Crystal record: MgCuIn (I4mm)

MgCuIn was derived from MgPtIn (I4mm) by replacing Pt by Cu.

How was it computed?
Structure relaxed by r2SCAN in our DFT code. Relaxed separately: PBEsol (our DFT code).

Computing times, on virtual CPUs of a shared AMD EPYC server
Method | k-points | One run
r2SCAN (our DFT code) | 12×12×12 | 58 s on 1 CPU
r2SCAN (VASP) | 12×12×12 | not given
PBEsol (our DFT code) | 12×12×12 | 36 s on 1 CPU
r2SCAN+rVV10 (VASP) | 12×12×12 | not given
rMS-RPBEl (VASP) | 12×12×12 | not given
HSE06 (our DFT code) | 10×10×10 | 61 s on 4 CPUs
One run is the wall time to compute the 3-atom cell from scratch, at fixed geometry with those k-points, plus any analysis of its bands, orbitals and charges, which differs between methods.

The plasma energy is the unscreened one, from the bands' slopes on the Fermi surface, which was sampled on a fine grid of its own, and not on the k-mesh. It is not the plasmon's energy, which is shifted by transitions between bands. Among metals that have been measured, Drude fits to optical data mostly come within 10% of such values for simple and noble metals. They are up to about 40% lower for transition metals and their compounds, and lower still for strongly correlated ones. The mean over directions is a root mean square, and can be far from the value in any one direction: here the values in the basal plane and along c differ by a factor of up to 2.2. The product ρλ of resistivity and mean free path follows from the Fermi surface alone, which was sampled on a fine grid of its own, and not on the k-mesh. It assumes one mean free path λ for all electrons, and gives neither ρ nor λ by itself. The smaller it is, the less resistivity a thin film's or wire's surfaces add. As a guide to real films it is rough: among metals that have been measured, fits to resistivity against thickness match it for some, and are larger for most, at times tenfold. The mean over directions is a harmonic one, and can be far from the value in any one direction: here the values in the basal plane and along c differ by a factor of up to 3.8.

Where are the atoms?
The crystal is tetragonal (I4mm). Its primitive cell in fractional coordinates:
a, b, c = 3.532, 3.532, 5.003 Å; α, β, γ = 110.67°, 69.33°, 90°
Mg 0.0041 0.9959 0.9918
In 0.6845 0.3155 0.631
Cu 0.3457 0.6543 0.3086

What does the calculation predict?
Property | Method and value
Formation energy (eV/atom) | r2SCAN gives −0.009, PBEsol gives −0.005
Volume per atom (Å³) | r2SCAN gives 18.03, PBEsol gives 17.76
Drude plasma energy (mean over directions), in eV | r2SCAN gives 7.37, PBEsol gives 7.34
Resistivity times mean free path, ρλ (mean over directions), in 10⁻¹⁶ Ω m² | r2SCAN gives 11.9, PBEsol gives 11.6

It has no band gap in r2SCAN. It has none in HSE06 either. Local-orbital PBEsol in the program CP2K has no result, as it failed a test of convergence. The machine-learned potential SevenNet-l3i5 has no result, as it relaxes the crystal to another structure.